Computed properties of HfPdAgCd (F-43m)

This crystal was modelled from HfPdAgIn (F-43m) by replacing In by Cd.

We optimised the atoms and lattice with plane-wave r2SCAN in our DFT code, keeping the symmetry. For comparison we relaxed it with the hybrid HSE06 (our DFT code).

Computing times, on virtual CPUs of a shared AMD EPYC server
Method | k-points | One run
r2SCAN (our DFT code) | 9×9×9 | 26 s on 1 CPU
rMS-RPBEl (VASP) | 9×9×9 | not given
r2SCAN+rVV10 (VASP) | 9×9×9 | not given
HSE06 (our DFT code) | 7×7×7 | 38 s on 4 CPUs
One run is the wall time to compute the 4-atom cell from scratch, at fixed geometry with those k-points, plus any analysis of its bands, orbitals and charges, which differs between methods.

A machine-learned potential finds that this structure, once disturbed, distorts and gains at least 8 meV per atom. The plasma energy is the unscreened one, from the bands' slopes on the Fermi surface, which was sampled on a fine grid of its own, and not on the k-mesh. It is not the plasmon's energy, which is shifted by transitions between bands. Among metals that have been measured, Drude fits to optical data mostly come within 10% of such values for simple and noble metals. They are up to about 40% lower for transition metals and their compounds, and lower still for strongly correlated ones. Spin-orbit coupling can matter with Hf: in tests on metals with 5d elements, it lowered the plasma energy by 5% typically and 17% at most. The product ρλ of resistivity and mean free path follows from the Fermi surface alone, which was sampled on a fine grid of its own, and not on the k-mesh. It assumes one mean free path λ for all electrons, and gives neither ρ nor λ by itself. The smaller it is, the less resistivity a thin film's or wire's surfaces add. As a guide to real films it is rough: among metals that have been measured, fits to resistivity against thickness match it for some, and are larger for most, at times tenfold. Spin-orbit coupling can matter with Hf: in tests on W and Pt, it raised ρλ by 10 to 25%. HSE06 tends to make a metal's bands too wide and its moments too large, so a GGA is often nearer to measurement.

Cubic, F-43m (No. 216), with a = 6.598 Å
Pd 4c (1/4, 1/4, 1/4)
Ag 4d (1/4, 1/4, 3/4)
Cd 4b (0, 0, 1/2)
Hf 4a (0, 0, 0)

Property | r2SCAN | HSE06
Formation energy (eV/atom) | −0.298 | −0.348
Volume per atom (Å³) | 17.95 | 18.13
Drude plasma energy (mean over directions), in eV | 4.78 | n/a
Resistivity times mean free path, ρλ (mean over directions), in 10⁻¹⁶ Ω m² | 11.9 | n/a

It has no band gap in r2SCAN, and the states at the Fermi level are mainly Hf d. It has none in HSE06 either.

At 0 K, PBEsol in our DFT code finds no imaginary vibration at the zone centre.